Relaxed structures: Sn2OF5

In Sn2OF5, one O atom in 4 was replaced by Cl, Se or Br. All runs used one cell of 32 atoms, in which the atoms and the lattice relaxed.

Sn2OF5 (C2/m), relaxed in r2SCAN+rVV10:
{"group": "C2/m", "cell": {"a": 9.115, "b": 6.66, "c": 8.239, "beta": 116.26}, "sites": [["F", "4i", 0.1058, 0, 0.2635], ["F", "4i", 0.1988, 0.5, 0.3577], ["F", "4i", 0.2217, 0, 0.994], ["F", "8j", 0.0926, 0.29, 0.7009], ["O", "4g", 0, 0.3051, 0], ["Sn", "2a", 0, 0, 0], ["Sn", "2c", 0, 0, 0.5], ["Sn", "4i", 0.0296, 0.5, 0.8231]]}

Se substituting for O in Sn2OF5 (C2/m), 1 in 4, relaxed in r2SCAN:
32
Lattice="0.0031 -6.9487 0.0243 -0.7859 -3.4478 -7.456 9.3775 -0.0042 -0.1098" pbc="T T T"
Sn 3.865 -7.133 -7.485
F 1.311 -3.596 -7.465
F 6.015 -7.308 -7.434
Se 4.624 -4.84 -6.809
Sn 7.752 -6.994 -6.288
Sn 2.807 -3.241 -5.992
F 8.531 -3.549 -5.697
F 3.623 -7.281 -5.516
F 1.546 -8.864 -5.35
F 6.942 -8.428 -5.194
F 6.821 -5.682 -5.225
F 1.943 -4.728 -5.029
F -0.098 -6.824 -4.927
F 4.115 -2.817 -4.589
Sn 1.871 -6.919 -3.76
Sn 6.594 -3.263 -3.735
F 8.67 -3.54 -2.662
F 4.077 -7.182 -2.558
F 1.738 -2.11 -2.457
F 6.668 -1.361 -2.452
F 6.35 -5.46 -2.442
F 1.873 -4.9 -2.244
F 0.128 -6.957 -1.969
F 4.809 -3.356 -1.956
Sn 5.628 -6.915 -1.413
Sn 0.884 -3.471 -1.354
F 7.462 -6.634 -0.326
F 2.616 -3.336 -0.153
O 9.317 -2.146 -0.188
O 4.504 -5.651 -0.111
Sn 0.065 -6.961 -0.025
O 0.133 -4.838 0.006

Se substituting for O in Sn2OF5 (C2/m), 1 in 4, relaxed in PBEsol:
32
Lattice="-0.0131 -6.9521 -0.0011 -0.8062 -3.4788 -7.5089 9.3853 0.0173 -0.0958" pbc="T T T"
O -0.682 -8.317 -7.51
F 5.994 -7.315 -7.495
Sn 3.831 -7.15 -7.546
F 1.297 -3.629 -7.48
Se 4.636 -4.865 -6.873
Sn 7.729 -6.999 -6.329
Sn 2.82 -3.274 -6.021
F 8.495 -3.565 -5.722
F 3.59 -7.286 -5.56
F 1.553 -8.914 -5.347
F 6.772 -5.671 -5.283
F 6.906 -8.438 -5.237
F -0.128 -6.848 -4.971
F 1.986 -4.779 -5.034
F 4.207 -2.874 -4.654
Sn 1.853 -6.921 -3.789
Sn 6.569 -3.265 -3.755
F 8.66 -3.529 -2.677
F 4.01 -7.143 -2.598
F 6.314 -5.451 -2.503
F 1.738 -2.105 -2.475
F 6.639 -1.342 -2.492
F 1.86 -4.908 -2.277
F 0.132 -6.955 -1.995
F 4.802 -3.343 -1.978
Sn 5.589 -6.907 -1.459
Sn 0.867 -3.474 -1.378
F 7.44 -6.623 -0.354
F 2.598 -3.327 -0.159
O 9.314 -2.124 -0.185
O 4.492 -5.644 -0.124
Sn 0.044 -6.966 -0.043

Se substituting for O in Sn2OF5 (C2/m), 1 in 4, relaxed in r2SCAN+rVV10:
32
Lattice="0.0043 -6.9081 0.0453 -0.7926 -3.4046 -7.3618 9.3103 -0.0054 -0.0923" pbc="T T T"
F 5.968 -7.235 -7.358
Sn 3.825 -7.066 -7.38
Se 4.586 -4.788 -6.683
Sn 7.673 -6.931 -6.173
Sn 2.758 -3.197 -5.904
F 8.459 -3.503 -5.578
F 3.616 -7.238 -5.409
F 1.487 -8.768 -5.292
F 6.829 -8.36 -5.107
F 6.745 -5.621 -5.102
F 1.866 -4.668 -4.943
F -0.13 -6.751 -4.817
F 4.037 -2.771 -4.483
Sn 1.864 -6.865 -3.689
Sn 6.554 -3.271 -3.693
F 8.637 -3.569 -2.644
F 4.076 -7.178 -2.54
F 6.319 -5.418 -2.388
F 1.738 -2.091 -2.442
F 6.685 -1.363 -2.386
F 1.939 -4.877 -2.168
F 0.105 -6.898 -1.948
F 4.749 -3.319 -1.94
Sn 5.601 -6.888 -1.372
Sn 0.895 -3.453 -1.334
F 7.4 -6.563 -0.254
O 9.234 -2.129 -0.171
O 4.456 -5.623 -0.104
F 2.589 -3.274 -0.098
Sn 0.064 -6.922 -0.002
O 0.146 -4.811 0.027
F 2.087 -0.173 -0.037

Se substituting for O in Sn2OF5 (C2/m), 1 in 4, relaxed in HSE06:
32
Lattice="-0.0034 -6.9813 -0.0095 -0.7878 -3.5014 -7.5962 9.432 0.004 -0.119" pbc="T T T"
Sn 3.88 -7.211 -7.641
F 6.036 -7.376 -7.544
F 1.308 -3.622 -7.549
Se 4.633 -4.904 -7.008
Sn 7.808 -7.054 -6.45
Sn 2.856 -3.302 -6.124
F 8.575 -3.594 -5.859
F 3.621 -7.314 -5.677
F 1.624 -8.978 -5.44
F 6.873 -5.738 -5.408
F 7.037 -8.48 -5.319
F -0.082 -6.9 -5.098
F 2.034 -4.795 -5.14
F 4.218 -2.897 -4.762
Sn 1.868 -6.95 -3.861
Sn 6.626 -3.25 -3.806
F 8.698 -3.499 -2.677
F 4.052 -7.127 -2.593
F 6.374 -5.498 -2.497
F 1.734 -2.125 -2.454
F 6.607 -1.341 -2.534
F 1.791 -4.905 -2.334
F 0.15 -6.999 -1.991
F 4.846 -3.405 -1.968
Sn 5.627 -6.931 -1.471
Sn 0.864 -3.487 -1.376
F 7.506 -6.715 -0.405
F 2.632 -3.413 -0.21
O 9.387 -2.156 -0.2
Sn 0.055 -6.999 -0.059
O 4.545 -5.675 -0.118
O 0.105 -4.857 -0.023
